Relaxed structures: Al6Ge5

In Al6Ge5, one Ge atom in 20 (6-fold site) was replaced by Sn or Pb. All runs used one cell of 44 atoms, in which the atoms and the lattice relaxed.

Sn substituting for Ge (6-fold site) in Al6Ge5 (R-3c), 1 in 20, relaxed in r2SCAN (VASP):
{"group": "C2", "cell": {"a": 16.967, "b": 11.463, "c": 10.248, "beta": 116.47}, "sites": [["Al", "4c", 0.0392, 0.417, 0.8172], ["Al", "4c", 0.0427, 0.9146, 0.3079], ["Al", "4c", 0.088, 0.7201, 0.6663], ["Al", "4c", 0.0895, 0.216, 0.1677], ["Al", "4c", 0.1154, 0.6725, 0.9959], ["Al", "4c", 0.1259, 0.1784, 0.5024], ["Al", "4c", 0.1316, 0.5737, 0.2533], ["Al", "4c", 0.1395, 0.0805, 0.7613], ["Al", "4c", 0.1597, 0.533, 0.584], ["Al", "4c", 0.1625, 0.0327, 0.0828], ["Al", "4c", 0.2092, 0.3322, 0.9314], ["Al", "4c", 0.2106, 0.8324, 0.433], ["Ge", "2a", 0, 0.5231, 0], ["Ge", "4c", 0.0536, 0.3745, 0.4476], ["Ge", "4c", 0.0548, 0.8741, 0.9508], ["Ge", "4c", 0.075, 0.1998, 0.9018], ["Ge", "4c", 0.0758, 0.6993, 0.3999], ["Ge", "4c", 0.1734, 0.5505, 0.849], ["Ge", "4c", 0.1769, 0.0503, 0.3503], ["Ge", "4c", 0.1968, 0.3739, 0.3023], ["Ge", "4c", 0.1972, 0.8755, 0.8049], ["Ge", "4c", 0.2457, 0.7274, 0.2451], ["Sn", "2b", 0, 0.0201, 0.5]]}

Sn substituting for Ge (6-fold site) in Al6Ge5 (R-3c), 1 in 20, relaxed in PBEsol (GPAW):
{"group": "C2", "cell": {"a": 16.972, "b": 11.459, "c": 10.252, "beta": 116.49}, "sites": [["Al", "4c", 0.039, 0.4176, 0.8166], ["Al", "4c", 0.0427, 0.917, 0.3061], ["Al", "4c", 0.0874, 0.7215, 0.6646], ["Al", "4c", 0.0891, 0.2167, 0.167], ["Al", "4c", 0.1147, 0.6716, 0.9946], ["Al", "4c", 0.1251, 0.177, 0.5023], ["Al", "4c", 0.1322, 0.5742, 0.2543], ["Al", "4c", 0.1401, 0.0805, 0.7624], ["Al", "4c", 0.1594, 0.5324, 0.5839], ["Al", "4c", 0.1635, 0.0323, 0.085], ["Al", "4c", 0.2089, 0.331, 0.9312], ["Al", "4c", 0.2107, 0.8318, 0.4338], ["Ge", "2a", 0, 0.5208, 0], ["Ge", "4c", 0.0538, 0.3736, 0.4473], ["Ge", "4c", 0.0559, 0.8742, 0.952], ["Ge", "4c", 0.0742, 0.1984, 0.9005], ["Ge", "4c", 0.0749, 0.6995, 0.398], ["Ge", "4c", 0.1737, 0.5513, 0.8495], ["Ge", "4c", 0.1782, 0.0516, 0.3526], ["Ge", "4c", 0.1966, 0.3739, 0.3021], ["Ge", "4c", 0.197, 0.8754, 0.8058], ["Ge", "4c", 0.2454, 0.7295, 0.2451], ["Sn", "2b", 0, 0.0174, 0.5]]}

Pb substituting for Ge (6-fold site) in Al6Ge5 (R-3c), 1 in 20, relaxed in r2SCAN (VASP):
{"group": "C2", "cell": {"a": 16.984, "b": 11.47, "c": 10.259, "beta": 116.41}, "sites": [["Al", "4c", 0.0389, 0.4168, 0.8169], ["Al", "4c", 0.0441, 0.9136, 0.3046], ["Al", "4c", 0.0879, 0.7207, 0.6665], ["Al", "4c", 0.0896, 0.2159, 0.1677], ["Al", "4c", 0.1151, 0.6721, 0.9959], ["Al", "4c", 0.127, 0.1792, 0.5035], ["Al", "4c", 0.1314, 0.5734, 0.2533], ["Al", "4c", 0.1413, 0.0815, 0.7632], ["Al", "4c", 0.1594, 0.5333, 0.584], ["Al", "4c", 0.1629, 0.033, 0.0829], ["Al", "4c", 0.2088, 0.3321, 0.931], ["Al", "4c", 0.2112, 0.8326, 0.434], ["Ge", "2a", 0, 0.5228, 0], ["Ge", "4c", 0.0537, 0.3745, 0.4479], ["Ge", "4c", 0.0554, 0.8739, 0.9521], ["Ge", "4c", 0.0749, 0.1996, 0.9019], ["Ge", "4c", 0.076, 0.6994, 0.4], ["Ge", "4c", 0.1731, 0.5506, 0.8488], ["Ge", "4c", 0.1773, 0.0507, 0.3507], ["Ge", "4c", 0.1968, 0.3738, 0.3015], ["Ge", "4c", 0.1973, 0.8757, 0.8058], ["Ge", "4c", 0.2447, 0.7281, 0.2443], ["Pb", "2b", 0, 0.0163, 0.5]]}

Pb substituting for Ge (6-fold site) in Al6Ge5 (R-3c), 1 in 20, relaxed in PBEsol (GPAW):
{"group": "C2", "cell": {"a": 16.989, "b": 11.464, "c": 10.264, "beta": 116.43}, "sites": [["Al", "4c", 0.0386, 0.417, 0.8163], ["Al", "4c", 0.0443, 0.9165, 0.3016], ["Al", "4c", 0.0872, 0.7224, 0.6648], ["Al", "4c", 0.0892, 0.2165, 0.1671], ["Al", "4c", 0.1144, 0.671, 0.9946], ["Al", "4c", 0.1262, 0.1776, 0.5038], ["Al", "4c", 0.132, 0.5739, 0.2545], ["Al", "4c", 0.1421, 0.0814, 0.7646], ["Al", "4c", 0.1588, 0.5329, 0.5836], ["Al", "4c", 0.1643, 0.0327, 0.0856], ["Al", "4c", 0.2083, 0.3309, 0.9304], ["Al", "4c", 0.2114, 0.832, 0.4352], ["Ge", "2a", 0, 0.5204, 0], ["Ge", "4c", 0.0539, 0.3734, 0.4476], ["Ge", "4c", 0.0569, 0.874, 0.9541], ["Ge", "4c", 0.0741, 0.1979, 0.9006], ["Ge", "4c", 0.0752, 0.7001, 0.398], ["Ge", "4c", 0.1731, 0.5513, 0.8489], ["Ge", "4c", 0.179, 0.0524, 0.3535], ["Ge", "4c", 0.1966, 0.374, 0.301], ["Ge", "4c", 0.1972, 0.8755, 0.8072], ["Ge", "4c", 0.2442, 0.7303, 0.2442], ["Pb", "2b", 0, 0.0123, 0.5]]}
